Relaxed structures: Na2PdH6

In Na2PdH6, every Na atom was replaced by Li, K, Rb or Cs. Each began in the structure of Na2PdH6, and the atoms and the lattice relaxed within its symmetry.

Na2PdH6 (Fm-3m), relaxed in LDA (our DFT code):
{"group": "Fm-3m", "cell": {"a": 7.09}, "sites": [["H", "24e", 0, 0, 0.229], ["Na", "8c", 0.25, 0.25, 0.25], ["Pd", "4a", 0, 0, 0]]}

Na2PdH6 (Fm-3m), relaxed in MS1 (VASP):
{"group": "Fm-3m", "cell": {"a": 7.273}, "sites": [["H", "24e", 0, 0, 0.2233], ["Na", "8c", 0.25, 0.25, 0.25], ["Pd", "4a", 0, 0, 0]]}

Li2PdH6 (Fm-3m), relaxed in PBEsol (VASP):
{"group": "Fm-3m", "cell": {"a": 6.554}, "sites": [["H", "24e", 0, 0, 0.2479], ["Li", "8c", 0.25, 0.25, 0.25], ["Pd", "4a", 0, 0, 0]]}

Li2PdH6 (Fm-3m), relaxed in LDA (our DFT code):
{"group": "Fm-3m", "cell": {"a": 6.467}, "sites": [["H", "24e", 0, 0, 0.2507], ["Li", "8c", 0.25, 0.25, 0.25], ["Pd", "4a", 0, 0, 0]]}

Li2PdH6 (Fm-3m), relaxed in MS1 (VASP):
{"group": "Fm-3m", "cell": {"a": 6.632}, "sites": [["H", "24e", 0, 0, 0.2438], ["Li", "8c", 0.25, 0.25, 0.25], ["Pd", "4a", 0, 0, 0]]}

K2PdH6 (Fm-3m), relaxed in MS1 (VASP):
{"group": "Fm-3m", "cell": {"a": 8.196}, "sites": [["H", "24e", 0, 0, 0.1989], ["K", "8c", 0.25, 0.25, 0.25], ["Pd", "4a", 0, 0, 0]]}

Rb2PdH6 (Fm-3m), relaxed in MS1 (VASP):
{"group": "Fm-3m", "cell": {"a": 8.596}, "sites": [["H", "24e", 0, 0, 0.1898], ["Pd", "4a", 0, 0, 0], ["Rb", "8c", 0.25, 0.25, 0.25]]}

Cs2PdH6 (Fm-3m), relaxed in MS1 (VASP):
{"group": "Fm-3m", "cell": {"a": 9.069}, "sites": [["Cs", "8c", 0.25, 0.25, 0.25], ["H", "24e", 0, 0, 0.18], ["Pd", "4a", 0, 0, 0]]}
